Computed properties of In2Al3Ga3As8 (C2)

This crystal was derived from InGa3As4 (Amm2; itself made from GaAs by substitution) by replacing 50% of the Ga by Al in an ordered pattern.

Method
The geometry is from r2SCAN (VASP, 450 eV cutoff) under symmetry constraints. Single-point runs followed with the hybrid HSE03 (VASP). Values from PBEsol (GPAW) follow a separate relaxation.

Computing times, on virtual CPUs of a shared Intel Xeon server
Method | k-points | One run
r2SCAN (VASP) | 4×4×4 | not given
r2SCAN (GPAW) | 4×4×4 | 7.4 min on 8 CPUs
PBEsol (GPAW) | 4×4×4 | 5.9 min on 2 CPUs
SCAN (VASP) | 4×4×4 | not given
HSE03 (VASP) | 3×3×3 | not given
One run is the wall time to compute the 16-atom cell from scratch, at fixed geometry with those k-points, plus any analysis of its bands, orbitals and charges, which differs between methods.

Properties
Band gap (eV): r2SCAN gives 0.93, HSE03 gives 1.12, PBEsol gives 0.46
Formation energy (eV/atom): r2SCAN gives −0.484, PBEsol gives −0.311
Volume per atom (Å³): r2SCAN gives 24.16, PBEsol gives 24.20
Harmonic-mean electron mass (m_e): r2SCAN gives 0.087, PBEsol gives 0.049

In r2SCAN the gap is direct in this ordered cell; the valence edge is mainly As p; the conduction edge is mainly Ga s and As s. The tight-binding model GFN1-xTB has no result, as it failed a test of convergence.

Stability
At 0 K, the machine-learned potential PET-OMat-S finds no imaginary vibration at the zone centre.

Structure
The crystal is monoclinic (C2). Its primitive cell in POSCAR format:
In2Al3Ga3As8
1.0
-8.1669 0.0022 0
4.0824 4.0873 -5.789
-4.0824 -4.0873 -5.789
Al Ga As In
3 3 8 2
Direct
0.9999 0.9996 0.5007
0.0001 0.5007 0.9996
0.5 0.4998 0.4998
0.5001 0.0002 0.4999
0.4999 0.4999 0.0002
0 0.4999 0.4999
0.7497 0.6252 0.6248
0.2503 0.6248 0.6252
0.2398 0.6103 0.1295
0.7399 0.6096 0.1305
0.7602 0.1295 0.6103
0.2601 0.1305 0.6096
0.7509 0.1365 0.1349
0.2491 0.1349 0.1365
0 0.9991 0.9991
0.5 0.9995 0.9995